LiMgLa2Co2Si4 (C222)

This crystal was derived from MgLaRhSi2 (I-4m2) by replacing 50% of the Mg by Li in an ordered pattern, then replacing Rh by Co. The last r2SCAN run on this cell left a force of 0.11 eV/Å, so it isn't at rest in the electronic state that this run found.

Method
r2SCAN: meta-GGA DFT (our DFT code), gave the structure
HSE06: hybrid DFT (our DFT code), at the r2SCAN geometry
PBEsol: plane-wave DFT (our DFT code), relaxed for itself

Computing times, on virtual CPUs of a shared AMD EPYC server
Method | k-points | One run
r2SCAN (our DFT code) | 7×6×7 | 1.9 min on 2 CPUs
r2SCAN (VASP) | 7×6×7 | not given
PBEsol (our DFT code) | 7×6×7 | 2.5 min on 1 CPU
r2SCAN+rVV10 (our DFT code) | 7×6×7 | 1.7 min on 2 CPUs
HSEsol (our DFT code) | 7×6×7 | 2.3 min on 12 CPUs
HSE06 (our DFT code) | 7×6×7 | 2.2 min on 12 CPUs
One run is the wall time to compute the 10-atom cell from scratch, at fixed geometry with those k-points, plus any analysis of its bands, orbitals and charges, which differs between methods.

r2SCAN tends to overstate a metal's moments. HSE06 tends to make a metal's bands too wide and its moments too large, so a GGA is often nearer to measurement. The density of states is a broadened average over interpolated bands, and can be 20% or more from the value at the Fermi level itself. Bulk LiMgLa2Co2Si4 was computed with parallel spins. At its relaxed geometry under PBEsol, the lower of two antiparallel starts ends within 15 meV per magnetic atom, so the true order is left open. That test may not hold for r2SCAN, which finds much larger moments. A review of the runs doubts the density of states from r2SCAN (our DFT code) and r2SCAN+rVV10 (our DFT code), as the run may have ended in a false, metastable or unconverged electronic or spin state.

Structure
The crystal is orthorhombic, C222 (No. 21), with a = 5.928 Å, b = 10.395 Å, c = 5.927 Å. Its sites are Li 2c (0, 1/2, 1/2); Mg 2a (0, 0, 0); Si 8l (0.256, 0.1317, 0.256); Co 2d (0, 0, 1/2), 2b (0, 1/2, 0); La 4k (1/4, 1/4, 0.745).

Stability
At 0 K, the machine-learned potential PET-OMat-S finds no imaginary vibration in a supercell of 80 atoms.

Properties
Method | Formation energy (eV/atom) | Spin moment per atom (μB) | Volume per atom (Å³) | Density of states at E_F (states/eV per atom)
r2SCAN | −0.485 | 0.31 | 18.26 | 0.38
HSE06 | n/a | 0.33 | n/a | 0.23
PBEsol | −0.511 | 0.10 | 17.13 | 0.73

It has no band gap in r2SCAN. It has none in HSEsol or HSE06 either. In VASP, r2SCAN gives a density of states at E_F of 0.53 states/eV per atom. With 9×8×9 k-points in place of 7×6×7, r2SCAN gives a density of states at E_F of 0.30 states/eV per atom.